Computed properties of PbCaHfSnO6 (F-43m)

PbCaHfSnO6 was modelled from BaCaHfSnO6 (F-43m) by replacing Ba by Pb.

Method
Structure relaxed by PBEsol in the program VASP. Also run on that structure: the hybrid HSE06@PBE (GPAW). Relaxed separately: the machine-learned potential MACE-MPA-0+D3(BJ).

A machine-learned potential finds that this structure, once disturbed, distorts and gains at least 83 meV per atom. The HSE06@PBE k-mesh misses a band edge, which was reached by a step of 0.71 eV along the PBEsol bands. Spin-orbit coupling is left out of the properties listed below, though the crystal holds Pb.

Structure
The crystal is cubic (F-43m). Its primitive cell in POSCAR format:
PbCaHfSnO6
1.0
0 4.0661 4.0661
4.0661 0 4.0661
4.0661 4.0661 0
O Ca Sn Pb Hf
6 1 1 1 1
Direct
0.7497 0.2503 0.2503
0.2503 0.7497 0.7497
0.2503 0.7497 0.2503
0.7497 0.2503 0.7497
0.2503 0.2503 0.7497
0.7497 0.7497 0.2503
0.25 0.25 0.25
0.5 0.5 0.5
0.75 0.75 0.75
0 0 0

Hf has 6 O at 2.04 Å; Sn has 6 O at 2.03 Å.

Properties
Property | Method and value
Band gap (eV) | PBEsol gives 3.29, HSE06@PBE gives 4.94
Formation energy (eV/atom) | PBEsol gives −2.429, MACE-MPA-0+D3(BJ) gives −2.570
Volume per atom (Å³) | PBEsol gives 13.44, MACE-MPA-0+D3(BJ) gives 13.65
Mean electronic permittivity | PBEsol gives 5.31
Highest TO phonon at Γ (cm⁻¹) | PBEsol gives 852, MACE-MPA-0+D3(BJ) gives 825

In PBEsol the gap is nearly direct; the valence edge is mainly O p; the conduction edge is mainly Pb p.

Stability
At 0 K, PBEsol finds it unstable, with imaginary vibration at the zone centre (down to 205i cm⁻¹).

Computing times, on virtual CPUs of a shared server
Method | k-points | One run
PBEsol (VASP) | 6×6×6 | not given
LAK (VASP) | 6×6×6 | not given
HSE06@PBE (GPAW) | 3×3×3 | 2.7 min on 4 CPUs
MACE-MPA-0+D3(BJ) | n/a | under 1 s on 1 CPU
One run is the wall time to compute the 10-atom cell from scratch, at fixed geometry with those k-points, plus any analysis of its bands, orbitals and charges, which differs between methods.